Relaxed structures: Cu4In3AlSe8

In Cu4In3AlSe8, one In atom in 6 (site 3 of 3) was replaced by Ge or Sn. All runs used one cell of 32 atoms, in which the atoms and the lattice relaxed.

Ge substituting for In (site 3 of 3) in Cu4In3AlSe8 (P1), 1 in 6, relaxed in r2SCAN:
32
Lattice="2.8725 -6.4225 -0.0287 -2.8685 -1.2939 -10.3085 8.6001 6.4152 0.0302" pbc="T T T"
Se -1.598 -3.219 -9.682
Se 4.116 -3.237 -9.655
Cu 2.854 -5.2 -9.041
Cu 5.767 1.218 -9.023
Se 1.473 -0.596 -8.488
Se 7.227 -0.582 -8.503
In 0.003 -2.611 -7.705
In 5.752 -2.591 -7.717
Se 1.607 -4.595 -7.08
Se 4.517 1.892 -7.059
In 2.883 -0.015 -6.365
Ge 8.581 -0.016 -6.375
Se 4.305 -2.058 -5.601
Se 7.152 4.454 -5.587
Cu 2.827 -3.93 -5.115
Cu 5.764 2.542 -5.071
Se 1.357 0.642 -4.337
Se 7.093 0.657 -4.336
Cu -0.041 -1.277 -3.796
Cu 5.735 -1.262 -3.814
Se 1.296 -3.26 -3.339
Se 4.182 3.164 -3.306
Al 2.862 1.282 -2.558
Al 8.579 1.275 -2.542
Se 4.357 -0.521 -1.955
Se 10.07 -0.534 -1.939
In 2.852 -2.579 -1.343
In 5.703 3.823 -1.283
Se 4.395 -4.587 -0.652
Se 7.262 1.826 -0.591
Cu 2.878 -6.392 -0.065
Cu 5.749 0.017 -0.033

Ge substituting for In (site 3 of 3) in Cu4In3AlSe8 (P1), 1 in 6, relaxed in PBEsol:
32
Lattice="2.8524 -6.3882 -0.0313 -2.8506 -1.2924 -10.2322 8.5372 6.3797 0.0362" pbc="T T T"
Se -1.613 -3.203 -9.612
Se 4.054 -3.226 -9.576
Cu 2.828 -5.182 -8.973
Cu 5.724 1.215 -8.953
Se 1.458 -0.589 -8.448
Se 7.173 -0.571 -8.442
In 5.705 -2.585 -7.654
In -0.002 -2.599 -7.648
Se 1.61 -4.575 -7.025
Se 4.504 1.877 -7.005
In 2.86 -0.022 -6.319
Ge 8.52 -0.022 -6.327
Se 4.266 -2.065 -5.536
Se 7.094 4.422 -5.515
Cu 2.803 -3.914 -5.072
Cu 5.719 2.525 -5.038
Se 1.317 0.636 -4.306
Se 7.023 0.645 -4.324
Cu -0.043 -1.266 -3.76
Cu 5.699 -1.267 -3.794
Se 1.282 -3.227 -3.342
Se 4.16 3.158 -3.305
Al 2.845 1.274 -2.54
Al 8.518 1.263 -2.523
Se 4.361 -0.521 -1.946
Se 10.023 -0.536 -1.91
In 2.834 -2.563 -1.338
In 5.659 3.797 -1.262
Se 4.361 -4.572 -0.624
Se 7.21 1.8 -0.558
Cu 2.862 -6.353 -0.059
Cu 5.707 0.014 -0.033

Ge substituting for In (site 3 of 3) in Cu4In3AlSe8 (P1), 1 in 6, relaxed in HSE06:
32
Lattice="2.8872 -6.4415 -0.0209 -2.8786 -1.283 -10.3512 8.649 6.4364 0.0157" pbc="T T T"
Se -1.568 -3.221 -9.719
Se 4.186 -3.235 -9.699
Cu 2.875 -5.203 -9.082
Cu 5.8 1.237 -9.061
Se 1.486 -0.598 -8.494
Se 7.277 -0.589 -8.496
In 5.786 -2.588 -7.75
In 0.011 -2.604 -7.747
Se 1.577 -4.6 -7.111
Se 4.507 1.91 -7.093
In 2.904 -0.005 -6.393
Ge 8.638 -0.006 -6.402
Se 4.333 -2.039 -5.659
Se 7.198 4.484 -5.668
Cu 2.846 -3.931 -5.133
Cu 5.788 2.563 -5.094
Se 1.397 0.653 -4.368
Se 7.168 0.672 -4.369
Cu -0.037 -1.271 -3.816
Cu 5.767 -1.258 -3.833
Se 1.31 -3.277 -3.322
Se 4.21 3.168 -3.295
Al 2.877 1.289 -2.571
Al 8.628 1.286 -2.557
Se 4.349 -0.526 -1.963
Se 10.099 -0.533 -1.954
In 2.865 -2.584 -1.347
In 5.742 3.842 -1.299
Se 4.41 -4.583 -0.677
Se 7.299 1.852 -0.626
Cu 2.897 -6.414 -0.057
Cu 5.784 0.017 -0.035

Sn substituting for In (site 3 of 3) in Cu4In3AlSe8 (P1), 1 in 6, relaxed in r2SCAN:
32
Lattice="2.8815 -6.4482 -0.0275 -2.881 -1.2986 -10.3631 8.6309 6.4425 0.0317" pbc="T T T"
Se -1.604 -3.23 -9.717
Se 4.128 -3.239 -9.743
Cu 2.885 -5.211 -9.134
Cu 5.753 1.253 -9.064
Se 7.171 -0.615 -8.655
Se 1.491 -0.573 -8.538
In 0.042 -2.608 -7.772
In 5.739 -2.616 -7.777
Se 1.709 -4.53 -7.151
Se 4.521 1.915 -7.085
In 2.895 -0.009 -6.397
Sn 8.593 -0.022 -6.398
Se 4.338 -2.041 -5.63
Se 7.261 4.359 -5.594
Cu 2.873 -3.92 -5.124
Cu 5.747 2.543 -5.078
Se 1.367 0.645 -4.361
Se 7.046 0.676 -4.236
Cu 0.002 -1.294 -3.815
Cu 5.718 -1.288 -3.787
Se 1.323 -3.289 -3.338
Se 4.17 3.174 -3.313
Al 2.861 1.28 -2.564
Al 8.61 1.293 -2.518
Se 10.107 -0.541 -1.986
Se 4.344 -0.528 -1.936
In 2.856 -2.602 -1.326
In 5.723 3.85 -1.315
Se 4.401 -4.62 -0.651
Se 7.275 1.859 -0.584
Cu 0.003 0.005 -0.078
Cu 5.77 0.032 -0.037

Sn substituting for In (site 3 of 3) in Cu4In3AlSe8 (P1), 1 in 6, relaxed in PBEsol:
32
Lattice="2.8633 -6.4155 -0.0281 -2.8643 -1.2938 -10.2801 8.5726 6.4081 0.0351" pbc="T T T"
Se 4.072 -3.224 -9.656
Se -1.623 -3.21 -9.643
Cu 2.864 -5.19 -9.057
Cu 5.713 1.253 -8.991
Se 7.12 -0.597 -8.584
Se 1.476 -0.564 -8.493
In 0.033 -2.594 -7.71
In 5.699 -2.608 -7.705
Se 1.714 -4.503 -7.091
Se 4.51 1.902 -7.028
In 2.874 -0.014 -6.348
Sn 8.548 -0.026 -6.347
Se 4.3 -2.048 -5.56
Se 7.208 4.325 -5.517
Cu 2.852 -3.906 -5.078
Cu 5.704 2.526 -5.041
Se 1.328 0.64 -4.328
Se 6.979 0.664 -4.228
Cu 0.003 -1.283 -3.777
Cu 5.684 -1.288 -3.765
Se 1.312 -3.256 -3.34
Se 4.148 3.169 -3.311
Al 2.844 1.272 -2.543
Al 8.555 1.282 -2.503
Se 10.065 -0.543 -1.957
Se 4.35 -0.527 -1.925
In 2.839 -2.587 -1.319
In 5.684 3.826 -1.295
Se 4.37 -4.606 -0.62
Se 7.226 1.831 -0.555
Cu 2.867 -6.404 -0.095
Cu 5.732 0.027 -0.034

Sn substituting for In (site 3 of 3) in Cu4In3AlSe8 (P1), 1 in 6, relaxed in HSE06:
32
Lattice="2.8942 -6.4703 -0.0226 -2.8869 -1.2918 -10.4051 8.6802 6.4697 0.0154" pbc="T T T"
Se -1.566 -3.239 -9.755
Se 4.198 -3.24 -9.788
Cu 2.909 -5.22 -9.185
Cu 5.794 1.271 -9.099
Se 7.228 -0.625 -8.647
Se 1.506 -0.577 -8.544
In 0.055 -2.605 -7.813
In 5.773 -2.613 -7.814
Se 1.69 -4.536 -7.19
Se 4.51 1.934 -7.122
In 2.916 0.003 -6.427
Sn 8.659 -0.001 -6.426
Se 4.364 -2.023 -5.694
Se 7.304 4.394 -5.681
Cu 2.888 -3.922 -5.141
Cu 5.776 2.563 -5.103
Se 1.407 0.656 -4.393
Se 7.118 0.689 -4.27
Cu 0 -1.288 -3.838
Cu 5.753 -1.289 -3.811
Se 1.329 -3.309 -3.321
Se 4.203 3.177 -3.302
Al 2.878 1.286 -2.58
Al 8.655 1.305 -2.533
Se 10.132 -0.539 -2.001
Se 4.337 -0.534 -1.949
In 2.868 -2.608 -1.335
In 5.763 3.871 -1.328
Se 4.414 -4.619 -0.684
Se 7.313 1.888 -0.615
Cu 0.009 0 -0.075
Cu 5.803 0.036 -0.043
